Computed properties of Pb3CdSSe3 (Cm)

The starting structure is that of PbSe (Fm-3m), with 1/4 of the Pb replaced by Cd and 1/4 of the Se replaced by S in one ordered arrangement.

How was it computed?
The geometry is from HSE06 (our DFT code, 420 eV cutoff) under symmetry constraints. Values from r2SCAN (our DFT code) and the machine-learned potential MACE-MPA-0 follow a separate relaxation.

Computing times, on virtual CPUs of a shared AMD EPYC server
Method | k-points | One run
HSE06 (our DFT code) | 6×6×3 | 3.3 min on 4 CPUs
HSE06 (VASP) | 4×4×2 | not given
r2SCAN (our DFT code) | 6×6×3 | 2 min on 1 CPU
GLLB-SC (GPAW) | 6×6×3 | not given
TASK (VASP) | 6×6×3 | not given
DD-RSH-CAM (VASP) | 3×3×2 | not given
MACE-MPA-0 | n/a | under 1 s on 1 CPU
One run is the wall time to compute the 8-atom cell from scratch, at fixed geometry with those k-points, plus any analysis of its bands, orbitals and charges, which differs between methods. One run of DD-RSH-CAM (VASP) leaves out the run for its permittivity. Semilocal runs correct the energies, forces and stresses of HSE06 (VASP) for a coarse k-mesh, and a single run's time leaves them out.

Spin-orbit coupling is left out of the properties listed below, though the crystal holds Pb. The formation energy's elemental references include the S8 molecule.

Where are the atoms?
The crystal is monoclinic (Cm). Its primitive cell in POSCAR format:
Pb3CdSSe3
1.0
7.0161 -2.1286 -0.0429
7.0161 2.1286 -0.0429
-1.3198 0 7.2605
S Se Cd Pb
1 3 1 3
Direct
0.6345 0.6345 0.8588
0.1305 0.1305 0.3955
0.3731 0.3731 0.1
0.8648 0.8648 0.6355
0.2438 0.2438 0.757
0.0026 0.0026 0.9917
0.5012 0.5012 0.5154
0.7496 0.7496 0.246

What does the calculation predict?
Property | HSE06 | r2SCAN | MACE-MPA-0
Band gap (eV) | 1.24 | 1.07 | n/a
Formation energy (eV/atom) | −0.588 | −0.666 | −0.534
Volume per atom (Å³) | 27.08 | 27.11 | 27.71
Bulk modulus (GPa) | n/a | n/a | 42
Harmonic-mean hole mass (m_e) | n/a | 0.27 | n/a
Shear modulus (GPa) | n/a | n/a | 16

In HSE06 the gap is indirect. Local-orbital LDA in the program CP2K disagrees on the band gap, giving 0.51 eV. TASK in the program VASP disagrees on the band gap, giving 1.75 eV.

What is known of its stability?
At 0 K, PBEsol in our DFT code finds no imaginary vibration at the zone centre.